Relaxed structures: BaTiO3

Hydrostatic pressure was applied to BaTiO3. The atoms and the lattice relaxed at each pressure.

BaTiO3 (Pm-3m), at 4 GPa, relaxed in r2SCAN (VASP):
{"group": "Pm-3m", "cell": {"a": 3.969}, "sites": [["Ba", "1a", 0, 0, 0], ["O", "3c", 0, 0.5, 0.5], ["Ti", "1b", 0.5, 0.5, 0.5]]}

BaTiO3 (Pm-3m), at 4 GPa, relaxed in PBEsol (GPAW):
{"group": "Pm-3m", "cell": {"a": 3.954}, "sites": [["Ba", "1a", 0, 0, 0], ["O", "3c", 0, 0.5, 0.5], ["Ti", "1b", 0.5, 0.5, 0.5]]}

BaTiO3 (Pm-3m), at 4 GPa, relaxed in LDA (Quantum ESPRESSO):
{"group": "Pm-3m", "cell": {"a": 3.92}, "sites": [["Ba", "1a", 0, 0, 0], ["O", "3c", 0, 0.5, 0.5], ["Ti", "1b", 0.5, 0.5, 0.5]]}

BaTiO3 (Pm-3m), at 8 GPa, relaxed in r2SCAN (VASP):
{"group": "Pm-3m", "cell": {"a": 3.944}, "sites": [["Ba", "1a", 0, 0, 0], ["O", "3c", 0, 0.5, 0.5], ["Ti", "1b", 0.5, 0.5, 0.5]]}

BaTiO3 (Pm-3m), at 8 GPa, relaxed in PBEsol (GPAW):
{"group": "Pm-3m", "cell": {"a": 3.929}, "sites": [["Ba", "1a", 0, 0, 0], ["O", "3c", 0, 0.5, 0.5], ["Ti", "1b", 0.5, 0.5, 0.5]]}

BaTiO3 (Pm-3m), at 8 GPa, relaxed in LDA (Quantum ESPRESSO):
{"group": "Pm-3m", "cell": {"a": 3.896}, "sites": [["Ba", "1a", 0, 0, 0], ["O", "3c", 0, 0.5, 0.5], ["Ti", "1b", 0.5, 0.5, 0.5]]}

BaTiO3 (Pm-3m), at 12 GPa, relaxed in r2SCAN (VASP):
{"group": "Pm-3m", "cell": {"a": 3.92}, "sites": [["Ba", "1a", 0, 0, 0], ["O", "3c", 0, 0.5, 0.5], ["Ti", "1b", 0.5, 0.5, 0.5]]}

BaTiO3 (Pm-3m), at 12 GPa, relaxed in PBEsol (GPAW):
{"group": "Pm-3m", "cell": {"a": 3.905}, "sites": [["Ba", "1a", 0, 0, 0], ["O", "3c", 0, 0.5, 0.5], ["Ti", "1b", 0.5, 0.5, 0.5]]}

BaTiO3 (Pm-3m), at 12 GPa, relaxed in LDA (Quantum ESPRESSO):
{"group": "Pm-3m", "cell": {"a": 3.875}, "sites": [["Ba", "1a", 0, 0, 0], ["O", "3c", 0, 0.5, 0.5], ["Ti", "1b", 0.5, 0.5, 0.5]]}

BaTiO3 (Pm-3m), at 16 GPa, relaxed in r2SCAN (VASP):
{"group": "Pm-3m", "cell": {"a": 3.899}, "sites": [["Ba", "1a", 0, 0, 0], ["O", "3c", 0, 0.5, 0.5], ["Ti", "1b", 0.5, 0.5, 0.5]]}

BaTiO3 (Pm-3m), at 16 GPa, relaxed in PBEsol (GPAW):
{"group": "Pm-3m", "cell": {"a": 3.884}, "sites": [["Ba", "1a", 0, 0, 0], ["O", "3c", 0, 0.5, 0.5], ["Ti", "1b", 0.5, 0.5, 0.5]]}

BaTiO3 (Pm-3m), at 16 GPa, relaxed in LDA (Quantum ESPRESSO):
{"group": "Pm-3m", "cell": {"a": 3.854}, "sites": [["Ba", "1a", 0, 0, 0], ["O", "3c", 0, 0.5, 0.5], ["Ti", "1b", 0.5, 0.5, 0.5]]}
